Relaxed structures: TaAu

A uniaxial stress strained TaAu along [100]. Positive strain is tensile. Indices refer to the conventional cell of the ordered crystal (P4/nmm). On the cubic axes of the simpler crystal in which Ta and Au aren't told apart, [100] is of the type <110>. The atoms and the rest of the lattice relaxed, so that the only stress is the imposed one.

TaAu (P4/nmm), -2.4% uniaxial strain along [100], relaxed in r2SCAN:
{"group": "Pmmn", "origin": 2, "cell": {"a": 2.807, "b": 2.89, "c": 8.606}, "sites": [["Au", "2a", 0.25, 0.25, 0.6299], ["Ta", "2a", 0.25, 0.25, 0.1296]]}

TaAu (P4/nmm), -2.4% uniaxial strain along [100], relaxed in PBEsol:
{"group": "Pmmn", "origin": 2, "cell": {"a": 2.79, "b": 2.872, "c": 8.533}, "sites": [["Au", "2a", 0.25, 0.25, 0.629], ["Ta", "2a", 0.25, 0.25, 0.1299]]}

TaAu (P4/nmm), -2.4% uniaxial strain along [100], relaxed in HSE06:
{"group": "Pmmn", "origin": 2, "cell": {"a": 2.783, "b": 2.873, "c": 8.727}, "sites": [["Au", "2a", 0.25, 0.25, 0.6301], ["Ta", "2a", 0.25, 0.25, 0.1278]]}

TaAu (P4/nmm), -1.2% uniaxial strain along [100], relaxed in r2SCAN:
{"group": "Pmmn", "origin": 2, "cell": {"a": 2.842, "b": 2.882, "c": 8.555}, "sites": [["Au", "2a", 0.25, 0.25, 0.6297], ["Ta", "2a", 0.25, 0.25, 0.1301]]}

TaAu (P4/nmm), -1.2% uniaxial strain along [100], relaxed in PBEsol:
{"group": "Pmmn", "origin": 2, "cell": {"a": 2.824, "b": 2.865, "c": 8.478}, "sites": [["Au", "2a", 0.25, 0.25, 0.6289], ["Ta", "2a", 0.25, 0.25, 0.1304]]}

TaAu (P4/nmm), -1.2% uniaxial strain along [100], relaxed in HSE06:
{"group": "Pmmn", "origin": 2, "cell": {"a": 2.818, "b": 2.86, "c": 8.692}, "sites": [["Au", "2a", 0.25, 0.25, 0.6298], ["Ta", "2a", 0.25, 0.25, 0.1284]]}

TaAu (P4/nmm), +1.2% uniaxial strain along [100], relaxed in r2SCAN:
{"group": "Pmmn", "origin": 2, "cell": {"a": 2.87, "b": 2.911, "c": 8.464}, "sites": [["Au", "2a", 0.25, 0.25, 0.3704], ["Ta", "2a", 0.25, 0.25, 0.8692]]}

TaAu (P4/nmm), +1.2% uniaxial strain along [100], relaxed in PBEsol:
{"group": "Pmmn", "origin": 2, "cell": {"a": 2.852, "b": 2.893, "c": 8.385}, "sites": [["Au", "2a", 0.25, 0.25, 0.3712], ["Ta", "2a", 0.25, 0.25, 0.8689]]}

TaAu (P4/nmm), +1.2% uniaxial strain along [100], relaxed in HSE06:
{"group": "Pmmn", "origin": 2, "cell": {"a": 2.843, "b": 2.886, "c": 8.606}, "sites": [["Au", "2a", 0.25, 0.25, 0.3703], ["Ta", "2a", 0.25, 0.25, 0.8711]]}

TaAu (P4/nmm), +2.4% uniaxial strain along [100], relaxed in r2SCAN:
{"group": "Pmmn", "origin": 2, "cell": {"a": 2.86, "b": 2.945, "c": 8.418}, "sites": [["Au", "2a", 0.25, 0.25, 0.3704], ["Ta", "2a", 0.25, 0.25, 0.8691]]}

TaAu (P4/nmm), +2.4% uniaxial strain along [100], relaxed in PBEsol:
{"group": "Pmmn", "origin": 2, "cell": {"a": 2.844, "b": 2.927, "c": 8.336}, "sites": [["Au", "2a", 0.25, 0.25, 0.3713], ["Ta", "2a", 0.25, 0.25, 0.8687]]}

TaAu (P4/nmm), +2.4% uniaxial strain along [100], relaxed in HSE06:
{"group": "Pmmn", "origin": 2, "cell": {"a": 2.83, "b": 2.92, "c": 8.542}, "sites": [["Au", "2a", 0.25, 0.25, 0.3704], ["Ta", "2a", 0.25, 0.25, 0.8709]]}

TaAu (P4/nmm), +2.4% uniaxial strain along [100], other dimensions held, relaxed in r2SCAN:
{"group": "Pmmn", "origin": 2, "cell": {"a": 2.876, "b": 2.945, "c": 8.51}, "sites": [["Au", "2a", 0.25, 0.25, 0.3693], ["Ta", "2a", 0.25, 0.25, 0.8695]]}

TaAu (P4/nmm), +2.4% uniaxial strain along [100], other dimensions held, relaxed in PBEsol:
{"group": "Pmmn", "origin": 2, "cell": {"a": 2.859, "b": 2.927, "c": 8.431}, "sites": [["Au", "2a", 0.25, 0.25, 0.3703], ["Ta", "2a", 0.25, 0.25, 0.8691]]}

TaAu (P4/nmm), +2.4% uniaxial strain along [100], other dimensions held, relaxed in HSE06:
{"group": "Pmmn", "origin": 2, "cell": {"a": 2.852, "b": 2.92, "c": 8.649}, "sites": [["Au", "2a", 0.25, 0.25, 0.3692], ["Ta", "2a", 0.25, 0.25, 0.8715]]}
